Relaxed structures: NiBiTe

In NiBiTe, one Ni atom in 8 was replaced by Al, Co or Cu. All runs used one cell of 24 atoms, in which the atoms and the lattice relaxed.

NiBiTe (Pmn21), relaxed in PBEsol:
{"group": "Pmn2_1", "cell": {"a": 3.953, "b": 5.385, "c": 6.375}, "sites": [["Bi", "2a", 0, 0.0197, 0.001], ["Ni", "2a", 0, 0.272, 0.3591], ["Te", "2a", 0, 0.4732, 0.7188]]}

NiBiTe (Pmn21), relaxed in r2SCAN+rVV10:
{"group": "Pmn2_1", "cell": {"a": 3.98, "b": 5.395, "c": 6.424}, "sites": [["Bi", "2a", 0, 0.0204, 0.9996], ["Ni", "2a", 0, 0.269, 0.3592], ["Te", "2a", 0, 0.4713, 0.72]]}

NiBiTe (Pmn21), relaxed in HSE06:
{"group": "Pmn2_1", "cell": {"a": 4.001, "b": 5.367, "c": 6.417}, "sites": [["Bi", "2a", 0, 0.021, 0.9986], ["Ni", "2a", 0, 0.2705, 0.3595], ["Te", "2a", 0, 0.4721, 0.7208]]}

NiBiTe (Pmn21), relaxed in HSE12s:
{"group": "Pmn2_1", "cell": {"a": 3.999, "b": 5.355, "c": 6.415}, "sites": [["Bi", "2a", 0, 0.0214, 0.9987], ["Ni", "2a", 0, 0.2704, 0.3596], ["Te", "2a", 0, 0.4714, 0.7206]]}

Al substituting for Ni in NiBiTe (Pmn21), 1 in 8, relaxed in r2SCAN:
24
Lattice="0 5.4722 6.5483 0 -5.4626 6.5401 8.0553 -5.4674 -0.0041" pbc="T T T"
Te 2.018 -2.562 1.457
Al 0 1.512 2.345
Ni 3.999 -4.005 2.356
Bi 5.901 -5.638 3.312
Bi 2.155 -0.17 3.316
Te 0 -2.875 4.704
Te 4.044 -2.918 4.722
Te 0 2.592 4.831
Ni 6.007 -6.941 5.61
Ni 2.048 -1.474 5.614
Ni 6.023 -1.468 5.615
Bi 4.022 -5.351 6.529
Bi 0 0.079 6.543
Bi 4.034 0.116 6.533
Te 5.927 -7.967 7.952
Te 6.037 -2.557 8.002
Te 2.128 -2.5 7.956
Ni 4.056 -4.001 8.9
Ni 0 1.499 8.885
Bi 6.06 -5.551 9.805
Bi 1.995 -0.083 9.809
Te 4.011 -2.913 11.267
Ni 2.032 -1.463 12.159
Bi 0 0.083 12.929

Al substituting for Ni in NiBiTe (Pmn21), 1 in 8, relaxed in PBEsol:
24
Lattice="0 5.4184 6.4699 0 -5.4135 6.4658 7.9729 -5.4159 -0.002" pbc="T T T"
Te 1.996 -2.554 1.429
Ni 3.957 -3.954 2.327
Al 0 1.506 2.312
Bi 5.835 -5.577 3.285
Bi 2.138 -0.161 3.288
Te 0 -2.828 4.637
Te 3.997 -2.875 4.654
Te 0 2.574 4.78
Ni 5.95 -6.89 5.545
Ni 2.023 -1.474 5.547
Ni 5.957 -1.475 5.554
Bi 3.981 -5.305 6.465
Bi 0 0.065 6.487
Bi 3.992 0.111 6.467
Te 5.847 -7.906 7.848
Te 5.977 -2.551 7.897
Te 2.126 -2.49 7.851
Ni 4.016 -3.952 8.795
Ni 0 1.497 8.781
Bi 5.999 -5.503 9.707
Bi 1.973 -0.087 9.709
Te 3.976 -2.873 11.122
Ni 2.016 -1.473 12.022
Bi 0 0.075 12.78

Al substituting for Ni in NiBiTe (Pmn21), 1 in 8, relaxed in r2SCAN+rVV10:
24
Lattice="0 5.4458 6.5146 0 -5.4387 6.5085 8.0052 -5.4423 -0.003" pbc="T T T"
Te 2.004 -2.551 1.446
Ni 3.974 -3.987 2.344
Al 0 1.502 2.331
Bi 5.865 -5.612 3.299
Bi 2.14 -0.169 3.302
Te 0 -2.859 4.677
Te 4.017 -2.904 4.696
Te 0 2.578 4.804
Ni 5.971 -6.909 5.583
Ni 2.034 -1.467 5.586
Ni 5.985 -1.462 5.588
Bi 3.997 -5.326 6.502
Bi 0 0.077 6.516
Bi 4.008 0.117 6.505
Te 5.888 -7.934 7.91
Te 2.117 -2.492 7.913
Te 6.001 -2.548 7.958
Ni 0 1.489 8.841
Ni 4.031 -3.984 8.855
Bi 6.022 -5.53 9.761
Bi 1.983 -0.088 9.764
Te 3.988 -2.9 11.207
Ni 2.02 -1.459 12.099
Bi 0 0.083 12.868

Al substituting for Ni in NiBiTe (Pmn21), 1 in 8, relaxed in HSE06:
24
Lattice="0 5.4261 6.5096 0 -5.4189 6.5035 8.0355 -5.4225 -0.003" pbc="T T T"
Te 2.018 -2.541 1.455
Ni 3.992 -3.966 2.344
Al 0 1.507 2.33
Bi 5.885 -5.597 3.294
Bi 2.15 -0.174 3.297
Te 4.038 -2.896 4.697
Te 0 -2.845 4.679
Te 0 2.572 4.809
Ni 5.99 -6.895 5.578
Ni 2.045 -1.473 5.581
Ni 6.01 -1.466 5.583
Bi 4.013 -5.307 6.49
Bi 0 0.078 6.511
Bi 4.022 0.116 6.493
Te 5.913 -7.904 7.905
Te 2.122 -2.482 7.908
Te 6.018 -2.537 7.962
Ni 0 1.501 8.838
Ni 4.043 -3.962 8.851
Bi 6.047 -5.509 9.745
Bi 1.988 -0.086 9.748
Te 3.997 -2.893 11.204
Ni 2.026 -1.462 12.09
Bi 0 0.084 12.841

Al substituting for Ni in NiBiTe (Pmn21), 1 in 8, relaxed in HSE12s:
24
Lattice="0 5.4199 6.5107 0 -5.4116 6.5037 8.0234 -5.4157 -0.0035" pbc="T T T"
Te 2.017 -2.534 1.46
Ni 3.985 -3.961 2.344
Al 0 1.494 2.329
Bi 5.873 -5.593 3.297
Bi 2.151 -0.177 3.301
Te 4.04 -2.897 4.698
Te 0 -2.847 4.679
Te 0 2.568 4.805
Ni 5.979 -6.886 5.579
Ni 2.044 -1.47 5.583
Ni 6.004 -1.463 5.584
Bi 4.008 -5.296 6.49
Bi 0 0.087 6.515
Bi 4.016 0.12 6.493
Te 5.911 -7.89 7.901
Te 2.112 -2.474 7.905
Te 6.007 -2.53 7.967
Ni 0 1.502 8.841
Ni 4.038 -3.957 8.852
Bi 6.039 -5.502 9.741
Bi 1.985 -0.086 9.745
Te 3.984 -2.892 11.205
Ni 2.019 -1.458 12.091
Bi 0 0.086 12.838

Co substituting for Ni in NiBiTe (Pmn21), 1 in 8, relaxed in r2SCAN:
24
Lattice="0 5.4219 6.4395 0 -5.4152 6.434 7.9872 -5.4185 -0.0028" pbc="T T T"
Te 1.996 -2.545 1.414
Ni 4 -3.957 2.311
Co 0 1.445 2.307
Bi 6.012 -5.517 3.206
Bi 1.975 -0.098 3.209
Te 0 -2.859 4.635
Te 4.001 -2.868 4.639
Te 0 2.536 4.607
Ni 5.996 -6.876 5.531
Ni 1.991 -1.457 5.534
Ni 5.995 -1.451 5.526
Bi 0 -5.293 6.445
Bi 3.994 -5.305 6.431
Bi 0 0.115 6.436
Bi 3.993 0.113 6.434
Te 6.024 -7.981 7.863
Te 1.963 -2.562 7.866
Te 5.991 -2.542 7.85
Ni 3.988 -3.954 8.747
Ni 0 1.466 8.753
Bi 5.996 -5.522 9.647
Bi 1.992 -0.103 9.649
Te 3.986 -2.865 11.075
Ni 1.992 -1.447 11.962

Co substituting for Ni in NiBiTe (Pmn21), 1 in 8, relaxed in PBEsol:
24
Lattice="0 5.3879 6.3619 0 -5.385 6.3595 7.8791 -5.3865 -0.0012" pbc="T T T"
Ni 3.944 -3.918 2.282
Co 0 1.448 2.282
Bi 5.931 -5.484 3.182
Bi 1.948 -0.097 3.183
Te 0 2.53 4.542
Te 0 -2.834 4.571
Te 3.947 -2.841 4.573
Ni 5.912 -6.852 5.468
Ni 1.967 -1.465 5.469
Ni 5.916 -1.459 5.458
Bi 0 -5.267 6.385
Bi 3.94 -5.277 6.368
Bi 0 0.111 6.374
Bi 3.94 0.109 6.369
Te 5.909 -2.539 7.746
Te 1.97 2.848 7.747
Te 5.946 -7.947 7.763
Te 1.933 -2.56 7.764
Ni 3.935 -3.917 8.642
Ni 0 1.471 8.647
Bi 5.912 -5.489 9.546
Bi 1.967 -0.103 9.547
Te 3.932 -2.84 10.933
Ni 1.963 -1.457 11.819

Co substituting for Ni in NiBiTe (Pmn21), 1 in 8, relaxed in r2SCAN+rVV10:
24
Lattice="0 5.3992 6.4092 0 -5.3927 6.4037 7.9359 -5.3959 -0.0028" pbc="T T T"
Ni 3.974 -3.941 2.299
Co 0 1.438 2.296
Bi 5.973 -5.496 3.196
Bi 1.963 -0.1 3.199
Te 3.976 -2.856 4.613
Te 0 -2.848 4.61
Te 0 2.527 4.582
Ni 5.957 -6.847 5.505
Ni 1.979 -1.451 5.508
Ni 5.957 -1.444 5.498
Bi 0 -5.271 6.419
Bi 3.968 -5.283 6.405
Bi 0 0.116 6.41
Bi 3.968 0.113 6.408
Te 5.986 -7.947 7.822
Te 1.95 -2.551 7.825
Te 5.951 -2.531 7.81
Te 1.984 2.865 7.812
Ni 3.962 -3.937 8.705
Ni 0 1.461 8.71
Bi 5.956 -5.499 9.605
Bi 1.98 -0.103 9.608
Te 3.96 -2.853 11.02
Ni 1.979 -1.441 11.905

Co substituting for Ni in NiBiTe (Pmn21), 1 in 8, relaxed in HSE06:
24
Lattice="0 5.3828 6.4096 0 -5.3559 6.387 7.9763 -5.3693 -0.0113" pbc="T T T"
Te 1.998 -2.517 1.413
Ni 4.001 -3.91 2.294
Co 0 1.426 2.287
Bi 6 -5.466 3.184
Bi 1.977 -0.096 3.195
Te 0 -2.824 4.61
Te 4.003 -2.839 4.611
Te 0 2.525 4.575
Ni 5.99 -6.81 5.483
Ni 1.986 -1.441 5.495
Ni 5.986 -1.438 5.491
Bi 0 -5.238 6.383
Bi 3.99 -5.245 6.386
Bi 0 0.132 6.394
Bi 3.987 0.124 6.398
Te 6.023 -7.892 7.799
Te 1.954 -2.523 7.81
Te 5.978 -2.504 7.811
Ni 3.976 -3.897 8.692
Ni 0 1.486 8.704
Bi 5.999 -5.459 9.575
Bi 1.978 -0.09 9.587
Te 3.973 -2.825 11.009
Ni 1.99 -1.425 11.89

Co substituting for Ni in NiBiTe (Pmn21), 1 in 8, relaxed in HSE12s:
24
Lattice="0 5.3848 6.4149 0 -5.3472 6.3832 7.976 -5.366 -0.0158" pbc="T T T"
Te 2.001 -2.51 1.419
Ni 4 -3.91 2.293
Co 0 1.428 2.283
Bi 5.987 -5.466 3.186
Bi 1.989 -0.1 3.201
Te 0 -2.824 4.614
Te 4.012 -2.843 4.608
Te 0 2.527 4.579
Ni 5.988 -6.799 5.475
Ni 1.988 -1.433 5.491
Ni 5.984 -1.435 5.494
Bi 0 -5.234 6.366
Bi 3.991 -5.231 6.383
Bi 0 0.144 6.397
Bi 3.985 0.135 6.398
Te 6.017 -7.867 7.782
Te 1.959 -2.501 7.798
Te 5.975 -2.491 7.818
Ni 3.976 -3.891 8.692
Ni 0 1.498 8.71
Bi 6.006 -5.452 9.57
Bi 1.97 -0.086 9.586
Te 3.964 -2.824 11.007
Ni 1.992 -1.417 11.893

Cu substituting for Ni in NiBiTe (Pmn21), 1 in 8, relaxed in r2SCAN:
24
Lattice="0 5.4331 6.491 0 -5.427 6.4859 8.0384 -5.43 -0.0026" pbc="T T T"
Te 2.014 -2.564 1.441
Ni 4.008 -3.981 2.334
Cu 0 1.537 2.331
Bi 5.991 -5.565 3.249
Bi 2.048 -0.135 3.252
Te 0 -2.872 4.675
Te 4.02 -2.878 4.67
Te 0 2.592 4.745
Ni 6.007 -6.887 5.56
Ni 2.031 -1.457 5.562
Ni 6.018 -1.464 5.579
Bi 0 -5.344 6.437
Bi 4.018 -5.321 6.472
Bi 0 0.101 6.477
Bi 4.02 0.109 6.475
Te 5.956 -7.95 7.895
Te 6.025 -2.561 7.929
Te 2.082 -2.52 7.897
Ni 4.03 -3.978 8.823
Ni 0 1.463 8.818
Bi 6.029 -5.538 9.726
Bi 2.01 -0.108 9.728
Te 4.019 -2.875 11.159
Ni 2.02 -1.461 12.068

Cu substituting for Ni in NiBiTe (Pmn21), 1 in 8, relaxed in PBEsol:
24
Lattice="0 5.3916 6.4085 0 -5.3894 6.4067 7.9402 -5.3905 -0.0009" pbc="T T T"
Ni 3.958 -3.938 2.303
Cu 0 1.539 2.297
Bi 5.918 -5.516 3.22
Bi 2.022 -0.125 3.22
Te 0 -2.841 4.607
Te 3.968 -2.845 4.6
Te 0 2.572 4.675
Ni 5.941 -6.853 5.49
Ni 2 -1.463 5.491
Ni 5.942 -1.472 5.511
Bi 0 -5.307 6.377
Bi 3.971 -5.287 6.405
Bi 0 0.09 6.413
Bi 3.969 0.104 6.406
Te 5.88 -7.906 7.787
Te 5.954 -2.556 7.819
Te 2.06 -2.515 7.788
Te 1.986 2.835 7.82
Ni 3.982 -3.937 8.71
Ni 0 1.463 8.707
Bi 5.956 -5.498 9.622
Bi 1.985 -0.108 9.623
Te 3.972 -2.844 11.008
Ni 1.998 -1.471 11.919

Cu substituting for Ni in NiBiTe (Pmn21), 1 in 8, relaxed in r2SCAN+rVV10:
24
Lattice="0 5.4078 6.4591 0 -5.4039 6.4559 7.9865 -5.4059 -0.0016" pbc="T T T"
Ni 3.982 -3.964 2.322
Cu 0 1.525 2.317
Bi 5.953 -5.539 3.239
Bi 2.034 -0.133 3.241
Te 0 -2.86 4.649
Te 3.993 -2.866 4.644
Te 0 2.576 4.716
Ni 5.97 -6.857 5.534
Ni 2.016 -1.452 5.536
Ni 5.979 -1.459 5.552
Bi 0 -5.319 6.414
Bi 3.992 -5.297 6.447
Bi 3.994 0.108 6.449
Bi 0 0.1 6.451
Te 5.919 -7.916 7.855
Te 2.067 -2.51 7.857
Te 5.987 -2.55 7.888
Te 1.999 2.856 7.889
Ni 4.004 -3.962 8.779
Ni 0 1.454 8.775
Bi 5.99 -5.516 9.686
Bi 1.996 -0.11 9.688
Te 3.994 -2.864 11.102
Ni 2.008 -1.457 12.01

Cu substituting for Ni in NiBiTe (Pmn21), 1 in 8, relaxed in HSE06:
24
Lattice="0 5.3849 6.461 0 -5.3822 6.4587 8.0289 -5.3835 -0.0012" pbc="T T T"
Te 2.014 -2.545 1.441
Ni 4 -3.949 2.324
Cu 0 1.58 2.32
Bi 5.982 -5.525 3.239
Bi 2.047 -0.141 3.24
Te 4.017 -2.861 4.648
Te 0 -2.847 4.654
Te 0 2.578 4.749
Ni 5.993 -6.842 5.533
Ni 2.036 -1.458 5.534
Ni 6.008 -1.461 5.557
Bi 0 -5.3 6.401
Bi 4.015 -5.278 6.439
Bi 0 0.096 6.449
Bi 4.014 0.106 6.44
Te 5.927 -7.879 7.856
Te 2.102 -2.495 7.857
Te 6.015 -2.543 7.9
Ni 4.029 -3.948 8.784
Ni 0 1.455 8.779
Bi 6.021 -5.498 9.685
Bi 2.008 -0.114 9.686
Te 4.012 -2.859 11.108
Ni 2.021 -1.46 12.017

Cu substituting for Ni in NiBiTe (Pmn21), 1 in 8, relaxed in HSE12s:
24
Lattice="0 5.3737 6.4633 0 -5.3732 6.4628 8.0267 -5.3735 -0.0003" pbc="T T T"
Te 2.016 -2.536 1.443
Ni 3.997 -3.942 2.327
Cu 0 1.58 2.323
Bi 5.973 -5.52 3.247
Bi 2.054 -0.147 3.247
Te 4.018 -2.86 4.649
Te 0 -2.849 4.652
Te 0 2.574 4.759
Ni 5.987 -6.831 5.536
Ni 2.04 -1.457 5.536
Ni 6.008 -1.459 5.562
Bi 0 -5.292 6.398
Bi 4.013 -5.267 6.443
Bi 4.014 0.106 6.443
Bi 0 0.097 6.453
Te 5.92 -7.858 7.856
Te 2.107 -2.485 7.857
Te 6.011 -2.536 7.906
Ni 4.03 -3.942 8.79
Ni 0 1.45 8.782
Bi 6.018 -5.491 9.691
Bi 2.009 -0.117 9.691
Te 4.009 -2.86 11.112
Ni 2.019 -1.458 12.025
